Relaxed structures: NiAl3

In NiAl3, every Ni atom was replaced by Co, Cu or Pt. Each began in the structure of NiAl3, and the atoms and the lattice relaxed within its symmetry.

PtAl3 (R-3m), relaxed in PBEsol (VASP):
{"group": "R-3m", "cell": {"a": 2.95, "c": 24.823}, "sites": [["Al", "3b", 0, 0, 0.5], ["Al", "6c", 0, 0, 0.2546], ["Pt", "3a", 0, 0, 0]]}

PtAl3 (R-3m), held on the lattice of NiAl3, relaxed in PBEsol (VASP):
{"group": "R-3m", "cell": {"a": 2.817, "c": 24.817}, "sites": [["Al", "3b", 0, 0, 0.5], ["Al", "6c", 0, 0, 0.2532], ["Pt", "3a", 0, 0, 0]]}
